Relaxed structures: Cu2MnGaSe4

One point defect at a time was put into Cu2MnGaSe4: Mn vacancy; Cu-on-Mn antisite; Cu vacancy. The perfect cell has 32 atoms. Its lattice was held, and the atoms relaxed.

A neutral Mn vacancy in Cu2MnGaSe4 (I-42m), 32-atom cell, spin-polarized, relaxed in PBEsol:
{"group": "I-4m2", "cell": {"a": 7.87, "c": 21.994}, "sites": [["Cu", "16j", 0.2425, 0.25, 0.1219], ["Ga", "4e", 0, 0, 0.2503], ["Ga", "4f", 0, 0.5, 0.0066], ["Mn", "2b", 0, 0, 0.5], ["Mn", "2c", 0, 0.5, 0.25], ["Mn", "2d", 0, 0.5, 0.75], ["Se", "8i", 0, 0.2348, 0.0599], ["Se", "8i", 0, 0.2509, 0.3162], ["Se", "8i", 0, 0.2511, 0.5636], ["Se", "8i", 0, 0.2514, 0.8156]]}

A neutral Cu-on-Mn antisite in Cu2MnGaSe4 (I-42m), 32-atom cell, spin-polarized, relaxed in PBEsol:
{"group": "I-4m2", "cell": {"a": 7.87, "c": 21.994}, "sites": [["Cu", "2a", 0, 0, 0], ["Cu", "16j", 0.2481, 0.2505, 0.1241], ["Ga", "4e", 0, 0, 0.2495], ["Ga", "4f", 0, 0.5, 0.0028], ["Mn", "2b", 0, 0, 0.5], ["Mn", "2c", 0, 0.5, 0.25], ["Mn", "2d", 0, 0.5, 0.75], ["Se", "8i", 0, 0.2437, 0.0638], ["Se", "8i", 0, 0.2494, 0.315], ["Se", "8i", 0, 0.2507, 0.5642], ["Se", "8i", 0, 0.2511, 0.8154]]}

A neutral Cu vacancy in Cu2MnGaSe4 (I-42m), 32-atom cell, spin-polarized, relaxed in PBEsol:
{"group": "I-4", "cell": {"a": 7.87, "c": 21.994}, "sites": [["Cu", "2a", 0, 0, 0], ["Cu", "2b", 0, 0, 0.5], ["Cu", "2c", 0, 0.5, 0.25], ["Cu", "4e", 0, 0, 0.2458], ["Cu", "4f", 0, 0.5, 0.0002], ["Ga", "8g", 0.2431, 0.2498, 0.8732], ["Mn", "8g", 0.2457, 0.7506, 0.8733], ["Se", "8g", 0.0001, 0.248, 0.31], ["Se", "8g", 0.0009, 0.2498, 0.0608], ["Se", "8g", 0.0013, 0.25, 0.5607], ["Se", "8g", 0.0017, 0.7391, 0.8078]]}
